Relaxed structures: Sc2Se3

Biaxial strain was applied to Sc2Se3 in the (001) plane. Positive strain is tensile. The atoms and the rest of the lattice relaxed, so that the only stress is the imposed one.

Sc2Se3 (Pnma), relaxed in HSE06 (our DFT code):
{"group": "Pnma", "cell": {"a": 10.55, "b": 3.772, "c": 10.594}, "sites": [["Sc", "4c", 0.0163, 0.75, 0.8123], ["Sc", "4c", 0.1929, 0.75, 0.4981], ["Se", "4c", 0.044, 0.25, 0.6262], ["Se", "4c", 0.1169, 0.75, 0.0545], ["Se", "4c", 0.2223, 0.25, 0.3108]]}

Sc2Se3 (Pnma), relaxed in AM05 (VASP):
{"group": "Pnma", "cell": {"a": 10.491, "b": 3.746, "c": 10.411}, "sites": [["Sc", "4c", 0.0185, 0.75, 0.8116], ["Sc", "4c", 0.1959, 0.75, 0.5034], ["Se", "4c", 0.0422, 0.25, 0.6245], ["Se", "4c", 0.1169, 0.75, 0.0559], ["Se", "4c", 0.2228, 0.25, 0.3085]]}

Sc2Se3 (Pnma), relaxed in vdW-DF3-opt1 (Quantum ESPRESSO):
{"group": "Pnma", "cell": {"a": 10.504, "b": 3.748, "c": 10.446}, "sites": [["Sc", "4c", 0.0183, 0.75, 0.8117], ["Sc", "4c", 0.1954, 0.75, 0.5025], ["Se", "4c", 0.0429, 0.25, 0.6251], ["Se", "4c", 0.117, 0.75, 0.0561], ["Se", "4c", 0.2231, 0.25, 0.3084]]}

Sc2Se3 (Pnma), relaxed in PBE0+SOC (our DFT code):
{"group": "Pnma", "cell": {"a": 10.549, "b": 3.771, "c": 10.598}, "sites": [["Sc", "4c", 0.0165, 0.75, 0.8124], ["Sc", "4c", 0.1929, 0.75, 0.4979], ["Se", "4c", 0.044, 0.25, 0.6262], ["Se", "4c", 0.1169, 0.75, 0.0545], ["Se", "4c", 0.2222, 0.25, 0.3109]]}

Sc2Se3 (Pnma), relaxed in LDA (CP2K):
{"group": "Pnma", "cell": {"a": 10.396, "b": 3.711, "c": 10.284}, "sites": [["Sc", "4c", 0.0184, 0.75, 0.8116], ["Sc", "4c", 0.1961, 0.75, 0.5043], ["Se", "4c", 0.0419, 0.25, 0.6242], ["Se", "4c", 0.1173, 0.75, 0.0567], ["Se", "4c", 0.2237, 0.25, 0.3078]]}

Sc2Se3 (Pnma), +1.5% biaxial strain in the (001) plane, relaxed in HSE06 (our DFT code):
{"group": "Pnma", "cell": {"a": 10.707, "b": 3.829, "c": 10.451}, "sites": [["Sc", "4c", 0.0154, 0.75, 0.8123], ["Sc", "4c", 0.1932, 0.75, 0.4981], ["Se", "4c", 0.044, 0.25, 0.6259], ["Se", "4c", 0.1168, 0.75, 0.0541], ["Se", "4c", 0.2218, 0.25, 0.3094]]}

Sc2Se3 (Pnma), +1.5% biaxial strain in the (001) plane, relaxed in PBEsol (our DFT code):
{"group": "Pnma", "cell": {"a": 10.63, "b": 3.796, "c": 10.251}, "sites": [["Sc", "4c", 0.0178, 0.75, 0.8116], ["Sc", "4c", 0.1965, 0.75, 0.504], ["Se", "4c", 0.0423, 0.25, 0.624], ["Se", "4c", 0.117, 0.75, 0.0563], ["Se", "4c", 0.2235, 0.25, 0.3068]]}

Sc2Se3 (Pnma), +1.5% biaxial strain in the (001) plane, relaxed in r2SCAN (our DFT code):
{"group": "Pnma", "cell": {"a": 10.74, "b": 3.838, "c": 10.473}, "sites": [["Sc", "4c", 0.0158, 0.75, 0.8128], ["Sc", "4c", 0.1932, 0.75, 0.4987], ["Se", "4c", 0.0446, 0.25, 0.6266], ["Se", "4c", 0.1169, 0.75, 0.0551], ["Se", "4c", 0.2223, 0.25, 0.3096]]}

Sc2Se3 (Pnma), +1.5% biaxial strain in the (001) plane, relaxed in vdW-DF3-opt1 (Quantum ESPRESSO):
{"group": "Pnma", "cell": {"a": 10.662, "b": 3.805, "c": 10.301}, "sites": [["Sc", "4c", 0.0174, 0.75, 0.8117], ["Sc", "4c", 0.196, 0.75, 0.5031], ["Se", "4c", 0.0429, 0.25, 0.6246], ["Se", "4c", 0.117, 0.75, 0.0561], ["Se", "4c", 0.2234, 0.25, 0.307]]}

Sc2Se3 (Pnma), +1.5% biaxial strain in the (001) plane, relaxed in PBE0+SOC (our DFT code):
{"group": "Pnma", "cell": {"a": 10.707, "b": 3.828, "c": 10.455}, "sites": [["Sc", "4c", 0.0156, 0.75, 0.8124], ["Sc", "4c", 0.1932, 0.75, 0.4978], ["Se", "4c", 0.044, 0.25, 0.626], ["Se", "4c", 0.1168, 0.75, 0.0541], ["Se", "4c", 0.2216, 0.25, 0.3094]]}

Sc2Se3 (Pnma), +3% biaxial strain in the (001) plane, relaxed in HSE06 (our DFT code):
{"group": "Pnma", "cell": {"a": 10.866, "b": 3.886, "c": 10.31}, "sites": [["Sc", "4c", 0.0135, 0.75, 0.8122], ["Sc", "4c", 0.1932, 0.75, 0.4977], ["Se", "4c", 0.0443, 0.25, 0.6258], ["Se", "4c", 0.1168, 0.75, 0.0534], ["Se", "4c", 0.2208, 0.25, 0.3078]]}

Sc2Se3 (Pnma), +3% biaxial strain in the (001) plane, relaxed in PBEsol (our DFT code):
{"group": "Pnma", "cell": {"a": 10.787, "b": 3.852, "c": 10.11}, "sites": [["Sc", "4c", 0.0161, 0.75, 0.8115], ["Sc", "4c", 0.1968, 0.75, 0.5042], ["Se", "4c", 0.0427, 0.25, 0.6236], ["Se", "4c", 0.1171, 0.75, 0.0562], ["Se", "4c", 0.2235, 0.25, 0.3053]]}

Sc2Se3 (Pnma), +3% biaxial strain in the (001) plane, relaxed in r2SCAN (our DFT code):
{"group": "Pnma", "cell": {"a": 10.898, "b": 3.894, "c": 10.332}, "sites": [["Sc", "4c", 0.014, 0.75, 0.8127], ["Sc", "4c", 0.1933, 0.75, 0.4984], ["Se", "4c", 0.0449, 0.25, 0.6266], ["Se", "4c", 0.1168, 0.75, 0.0543], ["Se", "4c", 0.2214, 0.25, 0.308]]}

Sc2Se3 (Pnma), +3% biaxial strain in the (001) plane, relaxed in vdW-DF3-opt1 (Quantum ESPRESSO):
{"group": "Pnma", "cell": {"a": 10.819, "b": 3.861, "c": 10.162}, "sites": [["Sc", "4c", 0.0161, 0.75, 0.8116], ["Sc", "4c", 0.1965, 0.75, 0.5033], ["Se", "4c", 0.0433, 0.25, 0.6243], ["Se", "4c", 0.117, 0.75, 0.0559], ["Se", "4c", 0.2233, 0.25, 0.3056]]}

Sc2Se3 (Pnma), +3% biaxial strain in the (001) plane, relaxed in PBE0+SOC (our DFT code):
{"group": "Pnma", "cell": {"a": 10.865, "b": 3.884, "c": 10.315}, "sites": [["Sc", "4c", 0.0137, 0.75, 0.8123], ["Sc", "4c", 0.1932, 0.75, 0.4974], ["Se", "4c", 0.0444, 0.25, 0.6259], ["Se", "4c", 0.1168, 0.75, 0.0533], ["Se", "4c", 0.2206, 0.25, 0.3078]]}

Sc2Se3 (Pnma), +4.5% biaxial strain in the (001) plane, relaxed in HSE06 (our DFT code):
{"group": "Pnma", "cell": {"a": 11.024, "b": 3.942, "c": 10.172}, "sites": [["Sc", "4c", 0.0103, 0.75, 0.812], ["Sc", "4c", 0.1927, 0.75, 0.4969], ["Se", "4c", 0.045, 0.25, 0.6261], ["Se", "4c", 0.1169, 0.75, 0.0521], ["Se", "4c", 0.219, 0.25, 0.3061]]}

Sc2Se3 (Pnma), +4.5% biaxial strain in the (001) plane, relaxed in PBEsol (our DFT code):
{"group": "Pnma", "cell": {"a": 10.944, "b": 3.908, "c": 9.979}, "sites": [["Sc", "4c", 0.014, 0.75, 0.8112], ["Sc", "4c", 0.1971, 0.75, 0.5039], ["Se", "4c", 0.0434, 0.25, 0.6236], ["Se", "4c", 0.1172, 0.75, 0.0556], ["Se", "4c", 0.2231, 0.25, 0.3039]]}

Sc2Se3 (Pnma), +4.5% biaxial strain in the (001) plane, relaxed in r2SCAN (our DFT code):
{"group": "Pnma", "cell": {"a": 11.057, "b": 3.951, "c": 10.192}, "sites": [["Sc", "4c", 0.0108, 0.75, 0.8124], ["Sc", "4c", 0.1928, 0.75, 0.4977], ["Se", "4c", 0.0456, 0.25, 0.6268], ["Se", "4c", 0.1169, 0.75, 0.0528], ["Se", "4c", 0.2196, 0.25, 0.3061]]}

Sc2Se3 (Pnma), +4.5% biaxial strain in the (001) plane, relaxed in AM05 (VASP):
{"group": "Pnma", "cell": {"a": 10.963, "b": 3.914, "c": 10.0}, "sites": [["Sc", "4c", 0.0137, 0.75, 0.8113], ["Sc", "4c", 0.1968, 0.75, 0.5039], ["Se", "4c", 0.0434, 0.25, 0.6237], ["Se", "4c", 0.1171, 0.75, 0.0553], ["Se", "4c", 0.2228, 0.25, 0.3043]]}

Sc2Se3 (Pnma), +4.5% biaxial strain in the (001) plane, relaxed in vdW-DF3-opt1 (Quantum ESPRESSO):
{"group": "Pnma", "cell": {"a": 10.977, "b": 3.917, "c": 10.024}, "sites": [["Sc", "4c", 0.0138, 0.75, 0.8114], ["Sc", "4c", 0.1966, 0.75, 0.5032], ["Se", "4c", 0.0441, 0.25, 0.6243], ["Se", "4c", 0.117, 0.75, 0.0553], ["Se", "4c", 0.2227, 0.25, 0.304]]}

Sc2Se3 (Pnma), +4.5% biaxial strain in the (001) plane, relaxed in r2SCAN+rVV10 (our DFT code):
{"group": "Pnma", "cell": {"a": 11.023, "b": 3.937, "c": 10.128}, "sites": [["Sc", "4c", 0.0119, 0.75, 0.812], ["Sc", "4c", 0.1944, 0.75, 0.4994], ["Se", "4c", 0.0454, 0.25, 0.6262], ["Se", "4c", 0.1168, 0.75, 0.0537], ["Se", "4c", 0.2207, 0.25, 0.3054]]}

Sc2Se3 (Pnma), +4.5% biaxial strain in the (001) plane, relaxed in PBE0+SOC (our DFT code):
{"group": "Pnma", "cell": {"a": 11.023, "b": 3.941, "c": 10.179}, "sites": [["Sc", "4c", 0.0104, 0.75, 0.812], ["Sc", "4c", 0.1926, 0.75, 0.4965], ["Se", "4c", 0.045, 0.25, 0.6262], ["Se", "4c", 0.1169, 0.75, 0.052], ["Se", "4c", 0.2187, 0.25, 0.3062]]}

Sc2Se3 (Pnma), +4.5% biaxial strain in the (001) plane, relaxed in LDA (CP2K):
{"group": "Pnma", "cell": {"a": 10.864, "b": 3.878, "c": 9.882}, "sites": [["Sc", "4c", 0.0144, 0.75, 0.8115], ["Sc", "4c", 0.1974, 0.75, 0.505], ["Se", "4c", 0.043, 0.25, 0.6235], ["Se", "4c", 0.1176, 0.75, 0.0563], ["Se", "4c", 0.2241, 0.25, 0.3038]]}

Sc2Se3 (Pnma), +4.5% biaxial strain in the (001) plane, other dimensions held, relaxed in HSE06 (our DFT code):
{"group": "Pnma", "cell": {"a": 11.024, "b": 3.942, "c": 10.593}, "sites": [["Sc", "4c", 0.0094, 0.75, 0.8143], ["Sc", "4c", 0.1872, 0.75, 0.4913], ["Se", "4c", 0.0456, 0.25, 0.6285], ["Se", "4c", 0.1168, 0.75, 0.0517], ["Se", "4c", 0.2175, 0.25, 0.3116]]}

Sc2Se3 (Pnma), +4.5% biaxial strain in the (001) plane, other dimensions held, relaxed in PBEsol (our DFT code):
{"group": "Pnma", "cell": {"a": 10.944, "b": 3.908, "c": 10.394}, "sites": [["Sc", "4c", 0.0144, 0.75, 0.8121], ["Sc", "4c", 0.194, 0.75, 0.5006], ["Se", "4c", 0.0434, 0.25, 0.6256], ["Se", "4c", 0.1166, 0.75, 0.0543], ["Se", "4c", 0.2216, 0.25, 0.3091]]}

Sc2Se3 (Pnma), +4.5% biaxial strain in the (001) plane, other dimensions held, relaxed in r2SCAN (our DFT code):
{"group": "Pnma", "cell": {"a": 11.057, "b": 3.951, "c": 10.62}, "sites": [["Sc", "4c", 0.0103, 0.75, 0.8146], ["Sc", "4c", 0.1874, 0.75, 0.4919], ["Se", "4c", 0.0462, 0.25, 0.6293], ["Se", "4c", 0.1167, 0.75, 0.0528], ["Se", "4c", 0.2181, 0.25, 0.312]]}

Sc2Se3 (Pnma), +4.5% biaxial strain in the (001) plane, other dimensions held, relaxed in vdW-DF3-opt1 (Quantum ESPRESSO):
{"group": "Pnma", "cell": {"a": 10.977, "b": 3.917, "c": 10.447}, "sites": [["Sc", "4c", 0.0143, 0.75, 0.8124], ["Sc", "4c", 0.1934, 0.75, 0.4994], ["Se", "4c", 0.0441, 0.25, 0.6263], ["Se", "4c", 0.1166, 0.75, 0.0543], ["Se", "4c", 0.2215, 0.25, 0.3093]]}

Sc2Se3 (Pnma), +4.5% biaxial strain in the (001) plane, other dimensions held, relaxed in PBE0+SOC (our DFT code):
{"group": "Pnma", "cell": {"a": 11.023, "b": 3.941, "c": 10.6}, "sites": [["Sc", "4c", 0.0096, 0.75, 0.8144], ["Sc", "4c", 0.1871, 0.75, 0.4909], ["Se", "4c", 0.0456, 0.25, 0.6286], ["Se", "4c", 0.1168, 0.75, 0.0516], ["Se", "4c", 0.2173, 0.25, 0.3116]]}
